Relaxed structures: Pd3Fe

Films of Pd3Fe with (111) faces were cut to different thicknesses. Each has the bulk's composition, and bare surfaces. The in-plane lattice was held at the bulk's, and all atoms relaxed.

The (111) surface of Pd3Fe (Pm-3m), 11.0 Å film, spin-polarized, relaxed in PBEsol (VASP):
20
Lattice="5.4085 0 0 -2.7043 4.6839 0 0 0 21.8321" pbc="T T F"
Pd 0 1.58 6.492
Pd -1.336 3.894 6.492
Pd 1.336 3.894 6.492
Fe 2.704 1.561 6.639
Fe 0 3.123 8.623
Pd 1.345 0.777 8.716
Pd 4.063 0.777 8.716
Pd 2.704 3.131 8.716
Fe 0 0 10.916
Pd 2.704 0 10.916
Pd -1.352 2.342 10.916
Pd 1.352 2.342 10.916
Pd 0 1.553 13.116
Pd -1.359 3.907 13.116
Pd 1.359 3.907 13.116
Fe 2.704 1.561 13.209
Fe 0 3.123 15.194
Pd 1.369 0.79 15.34
Pd 4.04 0.79 15.34
Pd 2.704 3.103 15.34
